Computed properties of Cs2PbCl4Br2 (I4/mmm)

This crystal was modelled from Cs2GeCl4Br2 (I4/mmm) by replacing Ge by Pb.

How was it computed?
Our DFT code relaxed the cell in HSE06, with our DFT code's soft PAW datasets, plane waves to 420 eV, Gaussian smearing of 0.02 eV. A copy was also relaxed with r2SCAN (our DFT code) and the machine-learned potential PET-MAD-S 1.6.

Computing times, on virtual CPUs of a shared AMD EPYC server
Method | k-points | One run
HSE06 (our DFT code) | 5×5×5 | 41 s on 4 CPUs
HSE06 (VASP) | 2×2×2 | not given
r2SCAN (our DFT code) | 5×5×5 | 54 s on 1 CPU
r2SCAN+D3(BJ) (GPAW) | 5×5×5 | not given
MS-PBEl (VASP) | 5×5×5 | not given
RS-DDH (our DFT code) | 3×3×3 | 59 s on 1 CPU
PET-MAD-S 1.6 | n/a | under 1 s on 1 CPU
One run is the wall time to compute the 9-atom cell from scratch, at fixed geometry with those k-points, plus any analysis of its bands, orbitals and charges, which differs between methods. One run of RS-DDH (our DFT code) leaves out the run for its permittivity. Semilocal runs correct the energies, forces and stresses of HSE06 (VASP) for a coarse k-mesh, and a single run's time leaves them out.

Spin-orbit coupling is left out of the properties listed below, though the crystal holds Pb. The formation energy's elemental references include the Br2 molecule.

What does the calculation predict?
Method | Band gap (eV) | Formation energy (eV/atom) | Volume per atom (Å³) | Bulk modulus (GPa)
HSE06 | 2.18 | −1.384 | 36.11 | n/a
r2SCAN | 1.17 | −1.556 | 34.40 | n/a
PET-MAD-S 1.6 | n/a | −1.570 | 34.30 | 12

In HSE06 the gap is direct; the valence edge is mainly Br p and Cl p; the conduction edge is mainly Pb s, Cl p and Br p. The hybrid RS-DDH in our DFT code disagrees on the band gap, giving 3.44 eV. Local-orbital LDA in the program CP2K disagrees on the volume per atom, giving 29.96 Å³.

What is known of its stability?
At 0 K, HSE06 finds no imaginary vibration at the zone centre.

Where are the atoms?
The crystal is tetragonal (I4/mmm). Its primitive cell in POSCAR format:
Cs2PbCl4Br2
1.0
-3.9094 3.9094 5.3161
3.9094 -3.9094 5.3161
3.9094 3.9094 -5.3161
Cl Pb Br Cs
4 1 2 2
Direct
0.2307 0.2307 0.4614
0.7693 0.7693 0.5386
0.2307 0.7693 0
0.7693 0.2307 0
0 0 0
0.2508 0.2508 0
0.7492 0.7492 0
0.75 0.25 0.5
0.25 0.75 0.5